Relaxed structures: TaNbRu2Co2

In TaNbRu2Co2, every Nb atom was replaced by Ti, Mo or W. Each began in the structure of TaNbRu2Co2, and the atoms and the lattice relaxed within its symmetry.

TaNbRu2Co2 (Imm2), unstable to distortion according to a learned potential, relaxed in PBEsol (VASP):
{"group": "Imm2", "cell": {"a": 4.783, "b": 4.981, "c": 6.887}, "sites": [["Co", "4c", 0.2498, 0.5, 0.1259], ["Nb", "2b", 0, 0.5, 0.7535], ["Ru", "4d", 0, 0.2499, 0.3751], ["Ta", "2a", 0, 0, 0.9946]]}
